Relaxed structures: SnWS2Te2

In SnWS2Te2, every Sn atom was replaced by Ge, Pt or Pb. Each began in the structure of SnWS2Te2, and the atoms and the lattice relaxed within its symmetry.

PtWS2Te2 (P3m1), unstable to distortion according to a learned potential, relaxed in rev-vdW-DF2 (VASP):
{"group": "P3m1", "cell": {"a": 3.501, "c": 12.46}, "sites": [["Pt", "1c", "2/3", "1/3", 0.6228], ["S", "1b", "1/3", "2/3", 0.0139], ["S", "1c", "2/3", "1/3", 0.2412], ["Te", "1a", 0, 0, 0.765], ["Te", "1b", "1/3", "2/3", 0.4799], ["W", "1a", 0, 0, 0.1272]]}

GeWS2Te2 (P3m1), held on the lattice of SnWS2Te2, relaxed in rev-vdW-DF2 (VASP):
{"group": "P3m1", "cell": {"a": 3.246, "c": 15.513}, "sites": [["Ge", "1c", "2/3", "1/3", 0.625], ["S", "1b", "1/3", "2/3", 0.0255], ["S", "1c", "2/3", "1/3", 0.2269], ["Te", "1a", 0, 0, 0.8025], ["Te", "1b", "1/3", "2/3", 0.444], ["W", "1a", 0, 0, 0.1261]]}
